WZr2SnS8 (C2/m)

WZr2SnS8 was derived from WTi2SnS8 (C2/m; itself made from SnS2 by substitution) by replacing Ti by Zr.

Method
We optimised the atoms and lattice with plane-wave PBE in VASP, keeping the symmetry. For comparison we relaxed it with the machine-learned potential PET-OMAD-S.

Computing times, on virtual CPUs of a shared server
Method | k-points | One run
PBE (VASP) | 5×5×5 | 5 min on 2 CPUs
TPSS (VASP) | 5×5×5 | 3.5 min on 6 CPUs
PET-OMAD-S | n/a | under 1 s on 1 CPU
One run is the wall time to compute the 12-atom cell from scratch, at fixed geometry with those k-points, plus any analysis of its bands, orbitals and charges, which differs between methods.

The density of states is a broadened average over interpolated bands, and can be 20% or more from the value at the Fermi level itself. The formation energy's elemental references include the S8 molecule.

Structure
data_WZr2SnS8
_symmetry_space_group_name_H-M 'C2/m'
_symmetry_Int_Tables_number 12
_cell_length_a 12.174
_cell_length_b 7.344
_cell_length_c 7.496
_cell_angle_alpha 90
_cell_angle_beta 122.21
_cell_angle_gamma 90
loop_
_atom_site_label
_atom_site_fract_x
_atom_site_fract_y
_atom_site_fract_z
S1 0.263 0 0.2707
S2 0.0005 0.2683 0.7297
S3 0.2389 0 0.7267
Zr1 0.25 0.25 0.5
Sn1 0 0.5 0
W1 0 0.5 0.5

Properties
Formation energy (eV/atom): PBE gives −0.942, PET-OMAD-S gives −0.983
Volume per atom (Å³): PBE gives 23.63, PET-OMAD-S gives 22.09
Bulk modulus (GPa): PET-OMAD-S gives 32
Density of states within 0.4 eV of E_F (states/eV per atom): PBE gives 0.32

It has no band gap in PBE, and the states at the Fermi level are mainly W d and S p.

Stability
At 0 K, PET-OMAD-S finds no imaginary vibration at the zone centre.